Magnetic moments of TlCrVO4 (Pmmn)

The starting structure is that of NaV2O4 (Pmmn), with the V on one of its sites replaced by Cr, and Na replaced by Tl.

Method
VASP relaxed the atoms and the lattice in PBE+U, with PBE PAW potentials (O, V_pv, Cr_pv, Tl_d), a 520 eV cutoff, Gaussian smearing of 0.05 eV, U = 3.25 eV on V d, U = 3.7 eV on Cr d and 4×2×5 k-points along the computed cell's own vectors. r2SCAN was run once at that geometry, with no U, from the same starting spins. Its potential for Cr has the 3p shell in the core. The spins are collinear and spin–orbit coupling is left out, so no moment has an orbital part. An atom's moment is the part within a sphere round it, so the atoms' moments needn't add up to the cell's. In a test, such moments on V to Ni lay typically 0.2 to 0.4 μB from measured ordered moments. In a test, a search of spin orders like the one below ended with antiparallel spins for three in four known antiferromagnets, and with parallel ones for seven in eight ferromagnets.

Computing times, on virtual CPUs of a shared server
Method | k-points | Work | Runs | Total CPU time
PBE+U (VASP) | 4×2×5 | 1 cell of 28 atoms, relaxed | 6 | 11 h
r2SCAN (VASP) | 4×2×5 | 1 cell of 28 atoms, fixed geometry | 1 | 3 h
A total includes any relaxation, mostly from another method's geometry, and further runs for band edges, spin states, other properties or references, whose cells and meshes can differ.

The PBE+U formation energy is against the pure elements, each relaxed by the same method but with no U on V or Cr. It includes the fitted corrections of Wang et al. (2021) that the Materials Project uses: −0.687 eV for each O, −1.700 eV for each V and −1.999 eV for each Cr. In a test on known compounds, such values lay typically 0.05 eV per atom from measured enthalpies, and over 0.18 in one case of ten. It doesn't show whether the crystal is stable against other compounds.

Structure
The crystal is orthorhombic (Pmmn). Its 28-atom cell in POSCAR format:
TlCrVO4
1.0
6.0758 0 0
0 13.3364 0
0 0 5.1248
O V Cr Tl
16 4 4 4
Direct
0 0.8282 0.3418
0 0.1718 0.3418
0.5 0.3282 0.6582
0.5 0.6718 0.6582
0.5 0.8261 0.337
0.5 0.1739 0.337
0 0.3261 0.663
0 0.6739 0.663
0.7515 0.3245 0.1799
0.7515 0.6755 0.1799
0.2485 0.3245 0.1799
0.2485 0.6755 0.1799
0.7485 0.1755 0.8201
0.2515 0.1755 0.8201
0.7485 0.8245 0.8201
0.2515 0.8245 0.8201
0.75 0.25 0.5
0.25 0.25 0.5
0.25 0.75 0.5
0.75 0.75 0.5
0 0.2475 0.0013
0.5 0.2525 0.9987
0 0.7525 0.0013
0.5 0.7475 0.9987
0.5 0 0.0577
0 0.5 0.9423
0.5 0.5 0.375
0 0 0.625

Spin moments in μB, in the same order of atoms:
PBE+U: −0.01 0.01 0.01 −0.01 −0.01 0.01 0.01 −0.01 −0.01 0.01 −0.01 0.01 −0.01 −0.01 0.01 0.01 1.00 1.00 −1.00 −1.00 −2.94 −2.94 2.94 2.94 0.00 0.00 0.00 0.00
r2SCAN: 0.00 0.00 0.00 0.00 0.00 0.00 0.00 0.00 0.03 −0.03 0.03 −0.03 0.03 0.03 −0.03 −0.03 −0.95 −0.95 0.95 0.95 2.86 2.86 −2.86 −2.86 0.00 0.00 0.00 0.00

Results
Property | Method and value
Net spin moment of the 28-atom cell | PBE+U gives 0.00 μB, r2SCAN gives 0.01 μB
Formation energy | PBE+U gives −2.106 eV/atom
Volume | PBE+U gives 14.83 Å³ per atom

In PBE+U the state given has antiparallel spins that cancel, and a gap at the computed k-points. Its spins started with sizes of 3 μB on V and 4 μB on Cr. The crystal was first relaxed from a start with parallel spins, and two other patterns of signs were then tried at that geometry. The lower lay 7 meV per atom of Cr or V below the first state, so it was relaxed in its turn and is the one given. The first had parallel spins, with a net moment of 16.00 μB for this cell. So small a difference leaves the true order open. The relaxation kept the symmetry of the atoms and their starting spins. Any distortions of under 0.02 Å were then averaged out.